Relaxed structures: GeS2

In GeS2, every Ge atom was replaced by Si or Sn. Each began in the structure of GeS2, and the atoms and the lattice relaxed within its symmetry.

GeS2 (I-42d), relaxed in PBE (Quantum ESPRESSO):
{"group": "I-42d", "cell": {"a": 5.796, "c": 9.089}, "sites": [["Ge", "4a", 0, 0, 0], ["S", "8d", 0.2235, 0.75, 0.125]]}

SiS2 (I-42d), held on the lattice of GeS2, relaxed in PBE (Quantum ESPRESSO):
{"group": "I-42d", "cell": {"a": 5.797, "c": 9.087}, "sites": [["S", "8d", 0.1984, 0.75, 0.125], ["Si", "4a", 0, 0, 0]]}
